Relaxed structures: Y2Fe2CSi2

One point defect at a time was put into Y2Fe2CSi2: Fe vacancy; Y-on-Fe antisite; Y vacancy. The perfect cell has 28 atoms. Its lattice was held, and the atoms relaxed.

Y2Fe2CSi2 (C2/m), relaxed in r2SCAN+rVV10:
{"group": "C2/m", "cell": {"a": 10.504, "b": 3.907, "c": 6.713, "beta": 129.53}, "sites": [["C", "2a", 0, 0, 0], ["Fe", "4i", 0.2003, 0, 0.0944], ["Si", "4i", 0.1642, 0, 0.7204], ["Y", "4i", 0.0586, 0.5, 0.2939]]}

A neutral Fe vacancy in Y2Fe2CSi2 (C2/m), 28-atom cell, relaxed in r2SCAN:
27
Lattice="-4.2744 3.9136 5.2003 4.2744 3.9136 -5.2003 -6.2571 -3.9136 -5.1889" pbc="T T T"
Si -3.341 0 -6.704
Fe -2.664 1.918 -5.701
C -6.241 0 -5.186
C -0.976 1.946 -5.215
Fe -4.526 0 -4.729
Fe 0.719 1.975 -4.717
Si -3.911 -1.981 -3.777
Si -3.911 1.981 -3.777
Y -1.642 0 -3.662
Y -1.631 3.914 -3.673
Si 1.351 3.914 -3.696
Y -6.897 -1.92 -3.648
Y -6.897 1.92 -3.648
Y -4.639 0 -1.546
Y 0.648 1.908 -1.504
Si -2.332 1.966 -1.47
Y -4.616 3.914 -1.512
Si -2.332 5.861 -1.47
Y 0.648 5.919 -1.504
Si -7.62 0 -1.174
Fe -1.748 0 -0.456
Fe -6.939 1.996 -0.5
Fe -1.692 3.914 -0.463
C -0.083 0 -0.104
C -5.25 1.967 -0.014
Fe -3.555 1.938 0.484
Si -2.979 3.914 1.419

A neutral Fe vacancy in Y2Fe2CSi2 (C2/m), 28-atom cell, relaxed in PBEsol:
27
Lattice="-4.2372 3.8883 5.151 4.2372 3.8883 -5.151 -6.2091 -3.8883 -5.1449" pbc="T T T"
Si -3.328 0 -6.667
Fe -2.653 1.901 -5.661
C -0.967 1.934 -5.17
C -6.194 0 -5.139
Fe -4.482 0 -4.681
Fe 0.723 1.962 -4.668
Si -3.886 -1.993 -3.744
Si -3.886 1.993 -3.744
Y -6.837 -1.908 -3.615
Y -1.621 0 -3.635
Y -6.837 1.908 -3.615
Y -1.605 3.888 -3.646
Si 1.349 3.888 -3.648
Y -4.616 0 -1.542
Y 0.627 1.907 -1.492
Si -2.32 1.951 -1.478
Y -4.587 3.888 -1.501
Si -2.32 5.825 -1.478
Y 0.627 5.869 -1.492
Si -7.609 0 -1.151
Fe -1.715 0 -0.457
Fe -6.89 1.987 -0.51
Fe -1.687 3.888 -0.462
C -0.039 0 -0.081
C -5.205 1.954 -0.019
Fe -3.514 1.926 0.483
Si -2.944 3.888 1.439

A neutral Y-on-Fe antisite in Y2Fe2CSi2 (C2/m), 28-atom cell, relaxed in r2SCAN:
28
Lattice="-4.2744 3.9136 5.2003 4.2744 3.9136 -5.2003 -6.2571 -3.9136 -5.1889" pbc="T T T"
Si -3.294 0 -6.722
Fe -2.706 1.924 -5.631
C -1.013 1.951 -5.161
Fe -4.545 0 -4.768
Fe 0.706 1.96 -4.699
Y -4.481 3.914 -4.62
Y -6.895 -1.926 -3.696
Y -6.895 1.926 -3.696
Si 1.345 3.914 -3.699
Y -1.516 0 -3.607
Y -1.54 3.914 -3.576
Si -3.732 -1.699 -3.52
Si -3.732 1.699 -3.52
Si -7.527 0 -1.715
Y 0.6 1.997 -1.617
Y 0.6 5.831 -1.617
Si -2.387 1.952 -1.458
Si -2.387 5.876 -1.458
Y -4.747 0 -1.442
Y -4.644 3.914 -1.411
Fe -1.916 0 -0.502
Fe -1.703 3.914 -0.541
Fe -6.98 1.99 -0.431
C -0.237 0 -0.276
C 0.002 3.914 -0.056
C -5.287 1.963 0.04
Fe -3.569 1.953 0.502
Si -2.864 3.914 1.439

A neutral Y-on-Fe antisite in Y2Fe2CSi2 (C2/m), 28-atom cell, relaxed in PBEsol:
28
Lattice="-4.2372 3.8883 5.151 4.2372 3.8883 -5.151 -6.2091 -3.8883 -5.1449" pbc="T T T"
Si -3.276 0 -6.69
Fe -2.702 1.914 -5.592
C -1.012 1.938 -5.112
Fe -4.5 0 -4.732
Fe 0.701 1.948 -4.648
Y -4.445 3.888 -4.567
Y -6.833 -1.918 -3.674
Y -6.833 1.918 -3.674
Y -1.495 0 -3.575
Si 1.34 3.888 -3.646
Si -3.704 -1.68 -3.481
Si -3.704 1.68 -3.481
Y -1.525 3.888 -3.547
Si -7.469 0 -1.704
Y 0.587 1.978 -1.598
Y 0.587 5.798 -1.598
Si -2.362 1.944 -1.454
Si -2.362 5.832 -1.454
Y -4.713 0 -1.427
Y -4.61 3.888 -1.4
Fe -1.908 0 -0.502
Fe -1.696 3.888 -0.537
Fe -6.939 1.974 -0.441
C -0.227 0 -0.282
C 0.003 3.888 -0.056
C -5.249 1.95 0.039
Fe -3.536 1.94 0.503
Si -2.834 3.888 1.443

A neutral Y vacancy in Y2Fe2CSi2 (C2/m), 28-atom cell, relaxed in r2SCAN:
27
Lattice="-4.2744 3.9136 5.2003 4.2744 3.9136 -5.2003 -6.2571 -3.9136 -5.1889" pbc="T T T"
Si -3.252 0 -6.535
Fe -2.699 1.99 -5.673
C -6.263 0 -5.163
C -0.998 1.986 -5.213
Fe -4.556 3.914 -4.752
Fe 0.694 1.953 -4.717
Fe -4.558 0 -4.644
Y -1.579 0 -3.824
Si 1.312 3.914 -3.796
Si -3.892 -1.996 -3.742
Si -3.892 1.996 -3.742
Y -6.853 -2.016 -3.609
Y -6.853 2.016 -3.609
Y -1.67 3.914 -3.63
Si -7.642 0 -1.481
Y -4.638 0 -1.515
Y 0.63 1.977 -1.529
Y 0.63 5.85 -1.529
Si -2.382 1.97 -1.45
Si -2.382 5.858 -1.45
Fe -1.704 0 -0.499
Fe -6.974 1.923 -0.473
Fe -1.697 3.914 -0.469
C -0.004 0 -0.014
C -5.272 1.927 -0.013
Fe -3.581 1.961 0.483
Si -2.884 3.914 1.463

A neutral Y vacancy in Y2Fe2CSi2 (C2/m), 28-atom cell, relaxed in PBEsol:
27
Lattice="-4.2372 3.8883 5.151 4.2372 3.8883 -5.151 -6.2091 -3.8883 -5.1449" pbc="T T T"
Si -3.244 0 -6.511
Fe -2.692 1.978 -5.627
C -0.992 1.971 -5.168
C -6.216 0 -5.12
Fe 0.697 1.939 -4.669
Fe -4.512 3.888 -4.703
Fe -4.514 0 -4.603
Y -1.561 0 -3.786
Si -3.854 -1.984 -3.681
Si -3.854 1.984 -3.681
Si 1.318 3.888 -3.728
Y -6.79 -1.997 -3.583
Y -6.79 1.997 -3.583
Y -1.634 3.888 -3.604
Si -7.587 0 -1.492
Y -4.615 0 -1.503
Si -2.374 1.957 -1.463
Y 0.609 1.961 -1.515
Si -2.374 5.82 -1.463
Y 0.609 5.816 -1.515
Fe -1.7 0 -0.5
Fe -6.929 1.911 -0.476
Fe -1.697 3.888 -0.47
C -0.004 0 -0.012
C -5.229 1.918 -0.017
Fe -3.54 1.95 0.482
Si -2.857 3.888 1.472

A neutral Y vacancy in Y2Fe2CSi2 (C2/m), 28-atom cell, relaxed in r2SCAN+rVV10:
27
Lattice="-4.265 3.907 5.1842 4.265 3.907 -5.1842 -6.2386 -3.907 -5.1689" pbc="T T T"
Si -3.244 0 -6.519
Fe -2.694 1.987 -5.654
C -0.992 1.981 -5.197
C -6.246 0 -5.142
Fe 0.698 1.948 -4.7
Fe -4.539 3.907 -4.731
Fe -4.542 0 -4.625
Y -1.572 0 -3.807
Si 1.315 3.907 -3.776
Si -3.878 -1.993 -3.718
Si -3.878 1.993 -3.718
Y -6.831 -2.013 -3.593
Y -6.831 2.013 -3.593
Y -1.658 3.907 -3.619
Si -7.623 0 -1.477
Y -4.628 0 -1.51
Si -2.38 1.967 -1.451
Y 0.626 1.974 -1.525
Si -2.38 5.847 -1.451
Y 0.626 5.84 -1.525
Fe -1.703 0 -0.5
Fe -6.959 1.92 -0.47
Fe -1.697 3.907 -0.469
C -0.004 0 -0.015
C -5.257 1.926 -0.013
Fe -3.567 1.959 0.484
Si -2.875 3.907 1.466
